Relaxed structures: Al4SbAs3

In Al4SbAs3, one Sb atom in 4 was replaced by P, Se or Sn. All runs used one cell of 32 atoms, in which the atoms and the lattice relaxed.

P substituting for Sb in Al4SbAs3 (P-43m), 1 in 4, relaxed in r2SCAN (VASP):
{"group": "I-43m", "cell": {"a": 11.516}, "sites": [["Al", "8c", 0.1196, 0.1196, 0.1196], ["Al", "24g", 0.1299, 0.3687, 0.3687], ["As", "24g", 0.0001, 0.2468, 0.2468], ["P", "2a", 0, 0, 0], ["Sb", "6b", 0, 0, 0.5]]}

P substituting for Sb in Al4SbAs3 (P-43m), 1 in 4, relaxed in PBEsol (GPAW):
{"group": "I-43m", "cell": {"a": 11.516}, "sites": [["Al", "8c", 0.1196, 0.1196, 0.1196], ["Al", "24g", 0.1297, 0.3689, 0.3689], ["As", "24g", 0.0002, 0.2468, 0.2468], ["P", "2a", 0, 0, 0], ["Sb", "6b", 0, 0, 0.5]]}

Se substituting for Sb in Al4SbAs3 (P-43m), 1 in 4, spin-polarized, relaxed in r2SCAN (VASP):
{"group": "I-43m", "cell": {"a": 11.539}, "sites": [["Al", "8c", 0.1283, 0.1283, 0.1283], ["Al", "24g", 0.1302, 0.3683, 0.3683], ["As", "24g", 0.0008, 0.2478, 0.7522], ["Sb", "6b", 0, 0, 0.5], ["Se", "2a", 0, 0, 0]]}

Se substituting for Sb in Al4SbAs3 (P-43m), 1 in 4, spin-polarized, relaxed in PBEsol (GPAW):
{"group": "I-43m", "cell": {"a": 11.537}, "sites": [["Al", "8c", 0.1281, 0.1281, 0.1281], ["Al", "24g", 0.1299, 0.3684, 0.3684], ["As", "24g", 0.001, 0.2479, 0.7521], ["Sb", "6b", 0, 0, 0.5], ["Se", "2a", 0, 0, 0]]}

Sn substituting for Sb in Al4SbAs3 (P-43m), 1 in 4, relaxed in r2SCAN (VASP):
{"group": "I-43m", "cell": {"a": 11.617}, "sites": [["Al", "8c", 0.1289, 0.1289, 0.1289], ["Al", "24g", 0.1295, 0.1295, 0.6301], ["As", "24g", 0, 0.2504, 0.7496], ["Sb", "6b", 0, 0, 0.5], ["Sn", "2a", 0, 0, 0]]}

Sn substituting for Sb in Al4SbAs3 (P-43m), 1 in 4, relaxed in PBEsol (GPAW):
{"group": "I-43m", "cell": {"a": 11.613}, "sites": [["Al", "8c", 0.1288, 0.1288, 0.1288], ["Al", "24g", 0.1293, 0.1293, 0.6299], ["As", "24g", 0.0001, 0.2504, 0.2504], ["Sb", "6b", 0, 0, 0.5], ["Sn", "2a", 0, 0, 0]]}
